Relaxed structures: Sn3SSe5

Biaxial strain was applied to Sn3SSe5 in the (0001) plane. Positive strain is tensile. The atoms and the rest of the lattice relaxed, so that the only stress is the imposed one.

Sn3SSe5 (P3m1), -2% biaxial strain in the (0001) plane, relaxed in PBE+D3(BJ) (VASP):
{"group": "P3m1", "cell": {"a": 3.736, "c": 18.281}, "sites": [["S", "1a", 0, 0, 0.7523], ["Se", "1a", 0, 0, 0.0856], ["Se", "1a", 0, 0, 0.4233], ["Se", "1c", "2/3", "1/3", 0.2451], ["Se", "1c", "2/3", "1/3", 0.5835], ["Se", "1c", "2/3", "1/3", 0.9076], ["Sn", "1b", "1/3", "2/3", 0.3341], ["Sn", "1b", "1/3", "2/3", 0.6721], ["Sn", "1b", "1/3", "2/3", 0.9964]]}

Sn3SSe5 (P3m1), -1% biaxial strain in the (0001) plane, relaxed in PBE+D3(BJ) (VASP):
{"group": "P3m1", "cell": {"a": 3.774, "c": 18.114}, "sites": [["S", "1a", 0, 0, 0.7524], ["Se", "1a", 0, 0, 0.0857], ["Se", "1a", 0, 0, 0.4234], ["Se", "1c", "2/3", "1/3", 0.245], ["Se", "1c", "2/3", "1/3", 0.5834], ["Se", "1c", "2/3", "1/3", 0.9074], ["Sn", "1b", "1/3", "2/3", 0.3341], ["Sn", "1b", "1/3", "2/3", 0.6722], ["Sn", "1b", "1/3", "2/3", 0.9963]]}

Sn3SSe5 (P3m1), +1% biaxial strain in the (0001) plane, relaxed in PBE+D3(BJ) (VASP):
{"group": "P3m1", "cell": {"a": 3.85, "c": 17.719}, "sites": [["S", "1a", 0, 0, 0.7532], ["Se", "1a", 0, 0, 0.0859], ["Se", "1a", 0, 0, 0.424], ["Se", "1c", "2/3", "1/3", 0.2444], ["Se", "1c", "2/3", "1/3", 0.5834], ["Se", "1c", "2/3", "1/3", 0.9065], ["Sn", "1b", "1/3", "2/3", 0.3341], ["Sn", "1b", "1/3", "2/3", 0.6726], ["Sn", "1b", "1/3", "2/3", 0.996]]}

Sn3SSe5 (P3m1), +2% biaxial strain in the (0001) plane, relaxed in PBE+D3(BJ) (VASP):
{"group": "P3m1", "cell": {"a": 3.889, "c": 17.488}, "sites": [["S", "1a", 0, 0, 0.7537], ["Se", "1a", 0, 0, 0.0861], ["Se", "1a", 0, 0, 0.4244], ["Se", "1c", "2/3", "1/3", 0.2439], ["Se", "1c", "2/3", "1/3", 0.5832], ["Se", "1c", "2/3", "1/3", 0.9058], ["Sn", "1b", "1/3", "2/3", 0.3341], ["Sn", "1b", "1/3", "2/3", 0.6729], ["Sn", "1b", "1/3", "2/3", 0.9958]]}

Sn3SSe5 (P3m1), +2% biaxial strain in the (0001) plane, other dimensions held, relaxed in PBE+D3(BJ) (VASP):
{"group": "P3m1", "cell": {"a": 3.889, "c": 17.92}, "sites": [["S", "1a", 0, 0, 0.7516], ["Se", "1a", 0, 0, 0.0846], ["Se", "1a", 0, 0, 0.4225], ["Se", "1c", "2/3", "1/3", 0.2458], ["Se", "1c", "2/3", "1/3", 0.5847], ["Se", "1c", "2/3", "1/3", 0.9081], ["Sn", "1b", "1/3", "2/3", 0.3341], ["Sn", "1b", "1/3", "2/3", 0.6724], ["Sn", "1b", "1/3", "2/3", 0.9962]]}
